Relaxed structures: BeS

Biaxial strain was applied to BeS in the (111) plane. Positive strain is tensile. The atoms and the rest of the lattice relaxed, so that the only stress is the imposed one.

BeS (F-43m), -2% biaxial strain in the (111) plane, relaxed in r2SCAN (VASP):
{"group": "R3m", "cell": {"a": 3.377, "c": 8.504}, "sites": [["Be", "3a", 0, 0, 0.999], ["S", "3a", 0, 0, 0.751]]}

BeS (F-43m), -2% biaxial strain in the (111) plane, relaxed in PBEsol (Quantum ESPRESSO):
{"group": "R3m", "cell": {"a": 3.352, "c": 8.448}, "sites": [["Be", "3a", 0, 0, 0.0012], ["S", "3a", 0, 0, 0.2488]]}

BeS (F-43m), -2% biaxial strain in the (111) plane, relaxed in GAM (VASP):
{"group": "R3m", "cell": {"a": 3.407, "c": 8.583}, "sites": [["Be", "3a", 0, 0, 0.9991], ["S", "3a", 0, 0, 0.7509]]}

BeS (F-43m), -2% biaxial strain in the (111) plane, relaxed in WC (GPAW):
{"group": "R3m", "cell": {"a": 3.362, "c": 8.474}, "sites": [["Be", "3a", 0, 0, 0.0012], ["S", "3a", 0, 0, 0.2488]]}

BeS (F-43m), -2% biaxial strain in the (111) plane, relaxed in r2SCAN+D3(BJ) (GPAW):
{"group": "R3m", "cell": {"a": 3.363, "c": 8.472}, "sites": [["Be", "3a", 0, 0, 0.9989], ["S", "3a", 0, 0, 0.7511]]}

BeS (F-43m), -1% biaxial strain in the (111) plane, relaxed in GAM (VASP):
{"group": "R3m", "cell": {"a": 3.442, "c": 8.55}, "sites": [["Be", "3a", 0, 0, 0.9996], ["S", "3a", 0, 0, 0.7504]]}

BeS (F-43m), -1% biaxial strain in the (111) plane, relaxed in r2SCAN+D3(BJ) (GPAW):
{"group": "R3m", "cell": {"a": 3.397, "c": 8.438}, "sites": [["Be", "3a", 0, 0, 0.9995], ["S", "3a", 0, 0, 0.7505]]}

BeS (F-43m), +1% biaxial strain in the (111) plane, relaxed in r2SCAN (VASP):
{"group": "R3m", "cell": {"a": 3.48, "c": 8.409}, "sites": [["Be", "3a", 0, 0, 0.0004], ["S", "3a", 0, 0, 0.7496]]}

BeS (F-43m), +1% biaxial strain in the (111) plane, relaxed in PBEsol (Quantum ESPRESSO):
{"group": "R3m", "cell": {"a": 3.454, "c": 8.344}, "sites": [["Be", "3a", 0, 0, 0.0005], ["S", "3a", 0, 0, 0.7495]]}

BeS (F-43m), +1% biaxial strain in the (111) plane, relaxed in GAM (VASP):
{"group": "R3m", "cell": {"a": 3.512, "c": 8.484}, "sites": [["Be", "3a", 0, 0, 0.0004], ["S", "3a", 0, 0, 0.7496]]}

BeS (F-43m), +1% biaxial strain in the (111) plane, relaxed in WC (GPAW):
{"group": "R3m", "cell": {"a": 3.465, "c": 8.369}, "sites": [["Be", "3a", 0, 0, 0.9995], ["S", "3a", 0, 0, 0.2505]]}

BeS (F-43m), +1% biaxial strain in the (111) plane, relaxed in r2SCAN+D3(BJ) (GPAW):
{"group": "R3m", "cell": {"a": 3.466, "c": 8.373}, "sites": [["Be", "3a", 0, 0, 0.9995], ["S", "3a", 0, 0, 0.2505]]}

BeS (F-43m), +2% biaxial strain in the (111) plane, relaxed in r2SCAN (VASP):
{"group": "R3m", "cell": {"a": 3.515, "c": 8.378}, "sites": [["Be", "3a", 0, 0, 0.0008], ["S", "3a", 0, 0, 0.7492]]}

BeS (F-43m), +2% biaxial strain in the (111) plane, relaxed in PBEsol (Quantum ESPRESSO):
{"group": "R3m", "cell": {"a": 3.489, "c": 8.311}, "sites": [["Be", "3a", 0, 0, 0.999], ["S", "3a", 0, 0, 0.251]]}

BeS (F-43m), +2% biaxial strain in the (111) plane, relaxed in GAM (VASP):
{"group": "R3m", "cell": {"a": 3.546, "c": 8.452}, "sites": [["Be", "3a", 0, 0, 0.0007], ["S", "3a", 0, 0, 0.7493]]}

BeS (F-43m), +2% biaxial strain in the (111) plane, relaxed in WC (GPAW):
{"group": "R3m", "cell": {"a": 3.499, "c": 8.335}, "sites": [["Be", "3a", 0, 0, 0.001], ["S", "3a", 0, 0, 0.749]]}

BeS (F-43m), +2% biaxial strain in the (111) plane, relaxed in r2SCAN+D3(BJ) (GPAW):
{"group": "R3m", "cell": {"a": 3.5, "c": 8.342}, "sites": [["Be", "3a", 0, 0, 0.9991], ["S", "3a", 0, 0, 0.2509]]}

BeS (F-43m), +2% biaxial strain in the (111) plane, other dimensions held, relaxed in r2SCAN (VASP):
{"group": "R3m", "cell": {"a": 3.515, "c": 8.44}, "sites": [["Be", "3a", 0, 0, 0.0005], ["S", "3a", 0, 0, 0.7495]]}

BeS (F-43m), +2% biaxial strain in the (111) plane, other dimensions held, relaxed in PBEsol (Quantum ESPRESSO):
{"group": "R3m", "cell": {"a": 3.489, "c": 8.378}, "sites": [["Be", "3a", 0, 0, 0.9993], ["S", "3a", 0, 0, 0.2507]]}

BeS (F-43m), +2% biaxial strain in the (111) plane, other dimensions held, relaxed in GAM (VASP):
{"group": "R3m", "cell": {"a": 3.546, "c": 8.517}, "sites": [["Be", "3a", 0, 0, 0.0005], ["S", "3a", 0, 0, 0.7495]]}

BeS (F-43m), +2% biaxial strain in the (111) plane, other dimensions held, relaxed in WC (GPAW):
{"group": "R3m", "cell": {"a": 3.499, "c": 8.403}, "sites": [["Be", "3a", 0, 0, 0.0007], ["S", "3a", 0, 0, 0.7493]]}

BeS (F-43m), +2% biaxial strain in the (111) plane, other dimensions held, relaxed in r2SCAN+D3(BJ) (GPAW):
{"group": "R3m", "cell": {"a": 3.5, "c": 8.406}, "sites": [["Be", "3a", 0, 0, 0.9994], ["S", "3a", 0, 0, 0.2506]]}
